Relaxed structures: VCoGe

Biaxial strain was applied to VCoGe in the (001) plane. Positive strain is tensile. The atoms and the rest of the lattice relaxed, so that the only stress is the imposed one.

VCoGe (Pnma), -0.8% biaxial strain in the (001) plane, relaxed in r2SCAN (VASP):
{"group": "Pnma", "cell": {"a": 5.975, "b": 3.603, "c": 6.949}, "sites": [["Co", "4c", 0.1398, 0.25, 0.4387], ["Ge", "4c", 0.2426, 0.75, 0.6217], ["V", "4c", 0.0283, 0.25, 0.8145]]}

VCoGe (Pnma), -0.8% biaxial strain in the (001) plane, relaxed in PBEsol (VASP):
{"group": "Pnma", "cell": {"a": 5.916, "b": 3.612, "c": 6.923}, "sites": [["Co", "4c", 0.14, 0.25, 0.4399], ["Ge", "4c", 0.2458, 0.75, 0.6208], ["V", "4c", 0.0292, 0.25, 0.8112]]}

VCoGe (Pnma), -1.6% biaxial strain in the (001) plane, relaxed in r2SCAN (VASP):
{"group": "Pnma", "cell": {"a": 5.927, "b": 3.573, "c": 6.999}, "sites": [["Co", "4c", 0.1415, 0.25, 0.4379], ["Ge", "4c", 0.2424, 0.75, 0.6224], ["V", "4c", 0.0302, 0.25, 0.8157]]}

VCoGe (Pnma), -1.6% biaxial strain in the (001) plane, relaxed in PBEsol (VASP):
{"group": "Pnma", "cell": {"a": 5.868, "b": 3.583, "c": 6.972}, "sites": [["Co", "4c", 0.1416, 0.25, 0.4391], ["Ge", "4c", 0.2459, 0.75, 0.6215], ["V", "4c", 0.0314, 0.25, 0.8123]]}

VCoGe (Pnma), -2.4% biaxial strain in the (001) plane, relaxed in r2SCAN (VASP):
{"group": "Pnma", "cell": {"a": 5.879, "b": 3.544, "c": 7.052}, "sites": [["Co", "4c", 0.1431, 0.25, 0.437], ["Ge", "4c", 0.2422, 0.75, 0.623], ["V", "4c", 0.0322, 0.25, 0.8172]]}

VCoGe (Pnma), -2.4% biaxial strain in the (001) plane, relaxed in PBEsol (VASP):
{"group": "Pnma", "cell": {"a": 5.82, "b": 3.554, "c": 7.025}, "sites": [["Co", "4c", 0.1431, 0.25, 0.4381], ["Ge", "4c", 0.246, 0.75, 0.6219], ["V", "4c", 0.0335, 0.25, 0.8133]]}

VCoGe (Pnma), -2.4% biaxial strain in the (001) plane, other dimensions held, relaxed in r2SCAN (VASP):
{"group": "Pnma", "cell": {"a": 5.879, "b": 3.544, "c": 6.902}, "sites": [["Co", "4c", 0.1412, 0.25, 0.4385], ["Ge", "4c", 0.243, 0.75, 0.6226], ["V", "4c", 0.0298, 0.25, 0.8157]]}

VCoGe (Pnma), -2.4% biaxial strain in the (001) plane, other dimensions held, relaxed in PBEsol (VASP):
{"group": "Pnma", "cell": {"a": 5.82, "b": 3.554, "c": 6.876}, "sites": [["Co", "4c", 0.1413, 0.25, 0.4395], ["Ge", "4c", 0.2464, 0.75, 0.6216], ["V", "4c", 0.0309, 0.25, 0.8123]]}
